Trigonal LiRh3Co2O8 from first principles

The starting structure is that of LiRh3Fe2O8 (R3m), with Fe replaced by Co.

Method
VASP relaxed the atoms and the lattice in PBE+U, with PBE PAW potentials (Li_sv, O, Co, Rh_pv), a 520 eV cutoff, Gaussian smearing of 0.05 eV, U = 3.32 eV on Co d and 5×5×5 k-points along the computed cell's own vectors. r2SCAN was run once at that geometry, with no U, from the same starting spins. The spins are collinear and spin–orbit coupling is left out, so no moment has an orbital part. An atom's moment is the part within a sphere round it, so the atoms' moments needn't add up to the cell's. In a test, such moments on V to Ni lay typically 0.2 to 0.4 μB from measured ordered moments. In a test, a search of spin orders like the one below ended with antiparallel spins for three in four known antiferromagnets, and with parallel ones for seven in eight ferromagnets.

Computing times, on virtual CPUs of a shared Intel Xeon server
Method | k-points | Work | Runs | Total CPU time
PBE+U (VASP) | 5×5×5 | 1 cell of 14 atoms, relaxed | 21 | 21 h
r2SCAN (VASP) | 5×5×5 | 1 cell of 14 atoms, fixed geometry | 1 | 35 min
A total includes any relaxation, mostly from another method's geometry, and further runs for band edges, spin states, other properties or references, whose cells and meshes can differ.

In a metal, r2SCAN tends to overstate moments. The PBE+U formation energy is against the pure elements, each relaxed by the same method but with no U on Co. It includes the fitted corrections of Wang et al. (2021) that the Materials Project uses: −0.687 eV for each O and −1.638 eV for each Co. In a test on known compounds, such values lay typically 0.05 eV per atom from measured enthalpies, and over 0.18 in one case of ten. It doesn't show whether the crystal is stable against other compounds.

Structure
The crystal is trigonal (R3m). Its 14-atom cell in extended XYZ format, in Å:
14
Lattice="3.0178 1.7423 4.8029 -3.0178 1.7423 4.8029 0 -3.4846 4.8029" pbc="T T T"
Li 0 0 3.595
O 0 0 5.573
O 0 -1.532 7.8
O 1.327 0.766 7.8
O -1.327 0.766 7.8
O 0 0 12.463
O 0 1.561 10.198
O -1.352 -0.78 10.198
O 1.352 -0.78 10.198
Co 0 0 8.982
Co 0 0 0.028
Rh 0 1.731 6.61
Rh -1.499 -0.865 6.61
Rh 1.499 -0.865 6.61

Spin moments in μB, in the same order of atoms:
PBE+U: 0.00 −0.03 −0.03 −0.03 −0.03 0.00 0.00 0.00 0.00 0.06 2.64 −0.21 −0.21 −0.21
r2SCAN: 0.00 0.06 0.04 0.04 0.04 0.10 0.08 0.08 0.08 0.04 2.65 0.22 0.22 0.22

Results
Net spin moment of the 14-atom cell: PBE+U gives 2.03 μB, r2SCAN gives 4.00 μB
Formation energy: PBE+U gives −1.392 eV/atom
Volume: PBE+U gives 10.82 Å³ per atom

In PBE+U the state given has parallel spins, and no gap or one of under 0.1 eV. Its spins started with sizes of 0.6 μB on Co and 1 μB on Rh. The crystal was first relaxed from a start with parallel spins, and two other patterns of signs were then tried at that geometry. The first state is the one given. The nearest other had antiparallel spins that cancel, and lay 5 meV per atom of Co above it. So small a difference leaves the true order open. The relaxation kept the symmetry of the atoms and their starting spins. Any distortions of under 0.02 Å were then averaged out. r2SCAN reached another spin state than PBE+U did.